Relaxed structures: CuSnO2

The amount of Ga in CuSnO2 was varied, by putting it in place of one Cu atom in cells of 32 and 16 atoms. In each cell the atoms and the lattice relaxed.

Ga substituting for Cu in CuSnO2 (P4mm), 12.5% Ga, relaxed in rev-vdW-DF2 (VASP):
{"group": "I4mm", "cell": {"a": 10.858, "c": 8.724}, "sites": [["Cu", "2a", 0, 0, 0.9139], ["Cu", "4b", 0, 0.5, 0.4391], ["Cu", "8c", 0.2475, 0.2475, 0.4354], ["Ga", "2a", 0, 0, 0.4364], ["O", "8c", 0.122, 0.122, 0.4913], ["O", "8c", 0.1263, 0.1263, 0.9584], ["O", "16e", 0.1248, 0.3748, 0.9781], ["Sn", "8d", 0, 0.2433, 0.1028], ["Sn", "8d", 0, 0.2584, 0.6237]]}

Ga substituting for Cu in CuSnO2 (P4mm), 25% Ga, relaxed in rev-vdW-DF2 (VASP):
{"group": "I4mm", "cell": {"a": 7.721, "c": 8.657}, "sites": [["Cu", "2a", 0, 0, 0.1761], ["Cu", "4b", 0, 0.5, 0.18], ["Ga", "2a", 0, 0, 0.6933], ["O", "8d", 0, 0.2442, 0.7407], ["O", "8d", 0, 0.2501, 0.2144], ["Sn", "8c", 0.2389, 0.2389, 0.3625]]}
